Crystal record: Ta4PtPd3Si8 (Pm)

Ta4PtPd3Si8 was modelled from Ti4PtPd3Si8 (Pm; itself made from TiSi by substitution) by replacing Ti by Ta.

Method
The geometry is from PBE (VASP, 450 eV cutoff) under symmetry constraints. Single-point runs followed with r2SCAN (VASP). Values from the machine-learned potential PET-MAD-S 1.6 follow a separate relaxation.

Computing times, on virtual CPUs of a shared server
Method | k-points | One run
PBE (VASP) | 5×8×3 | 4.8 min on 2 CPUs
r2SCAN (VASP) | 5×8×3 | 4.3 min on 4 CPUs
PET-MAD-S 1.6 | n/a | under 1 s on 1 CPU
One run is the wall time to compute the 16-atom cell from scratch, at fixed geometry with those k-points, plus any analysis of its bands, orbitals and charges, which differs between methods.

The density of states is a broadened average over interpolated bands, and can be 20% or more from the value at the Fermi level itself.

Structure
The crystal is monoclinic (Pm). Its primitive cell in fractional coordinates:
a, b, c = 6.886, 3.609, 10.032 Å; α, β, γ = 90°, 79.26°, 90°
Si 0.4862 0 0.4297
Si 0.4884 0.5 0.0679
Si 0.963 0.5 0.1795
Si 0.9951 0 0.3291
Si 0.6556 0 0.9028
Si 0.3764 0.5 0.6019
Si 0.8973 0.5 0.7076
Si 0.1331 0 0.8169
Ta 0.672 0 0.1812
Ta 0.2788 0.5 0.3094
Ta 0.2219 0 0.0572
Ta 0.1175 0 0.5536
Pd 0.7317 0.5 0.4199
Pd 0.6777 0 0.6539
Pd 0.4177 0.5 0.8369
Pt 0.8876 0.5 0.9525

Stability
At 0 K, PET-MAD-S 1.6 finds no imaginary vibration in a supercell of 64 atoms.

Properties
Method | Formation energy (eV/atom) | Volume per atom (Å³) | Bulk modulus (GPa) | Density of states within 0.4 eV of E_F (states/eV per atom)
PBE | −0.336 | 15.31 | n/a | 0.39
PET-MAD-S 1.6 | −0.326 | 14.93 | 150 | n/a
r2SCAN | n/a | n/a | n/a | 0.35

It has no band gap in PBE.